Relaxed structures: Sc2GaN3

Films of Sc2GaN3 with (001) faces were cut to different thicknesses. Each has the bulk's composition, and bare surfaces. The in-plane lattice was held at the bulk's, and all atoms relaxed.

The (001) surface of Sc2GaN3 (I4/mmm), 6.6 Å film, relaxed in PBEsol (Quantum ESPRESSO):
6
Lattice="3.1218 0 0 0 3.1218 0 0 0 17.3141" pbc="T T F"
N 0 0 6.541
Sc 1.561 1.561 6.578
Ga 0 0 8.657
N 1.561 1.561 8.657
Sc 1.561 1.561 10.736
N 0 0 10.773

The (001) surface of Sc2GaN3 (I4/mmm), 13.2 Å film, relaxed in PBEsol (Quantum ESPRESSO):
12
Lattice="3.1218 0 0 0 3.1218 0 0 0 23.89" pbc="T T F"
N 0 0 6.543
Sc 1.561 1.561 6.579
Ga 0 0 8.65
N 1.561 1.561 8.666
N 0 0 10.819
Sc 1.561 1.561 10.808
Sc 0 0 13.082
N 1.561 1.561 13.071
N 0 0 15.224
Ga 1.561 1.561 15.24
Sc 0 0 17.311
N 1.561 1.561 17.347

The (001) surface of Sc2GaN3 (I4/mmm), 19.7 Å film, relaxed in PBEsol (Quantum ESPRESSO):
18
Lattice="3.1218 0 0 0 3.1218 0 0 0 30.4659" pbc="T T F"
N 0 0 6.547
Sc 1.561 1.561 6.584
Ga 0 0 8.655
N 1.561 1.561 8.671
N 0 0 10.822
Sc 1.561 1.561 10.811
Sc 0 0 13.086
N 1.561 1.561 13.075
N 0 0 15.233
Ga 1.561 1.561 15.233
Sc 0 0 17.38
N 1.561 1.561 17.391
N 0 0 19.644
Sc 1.561 1.561 19.655
Ga 0 0 21.811
N 1.561 1.561 21.795
N 0 0 23.919
Sc 1.561 1.561 23.882
